Relaxed structures: CrO3

In CrO3, every Cr atom was replaced by Mo or W. Each began in the structure of CrO3, and the atoms and the lattice relaxed within its symmetry.

WO3 (Cmcm), unstable to distortion according to a learned potential, relaxed in PBE+D3(BJ) (GPAW):
{"group": "Cmcm", "cell": {"a": 3.775, "b": 9.694, "c": 7.124}, "sites": [["O", "4a", 0, 0, 0], ["O", "4c", 0, 0.242, 0.75], ["O", "4c", 0, 0.4613, 0.25], ["W", "4c", 0, 0.0662, 0.75]]}

MoO3 (Ama2), held on the lattice of CrO3, relaxed in PBE+D3(BJ) (GPAW):
{"group": "Ama2", "cell": {"a": 5.745, "b": 8.469, "c": 4.791}, "sites": [["Mo", "4b", 0.25, 0.122, 0.9924], ["O", "4a", 0, 0, 0.1122], ["O", "4b", 0.25, 0.1476, 0.643], ["O", "4b", 0.25, 0.3048, 0.1363]]}
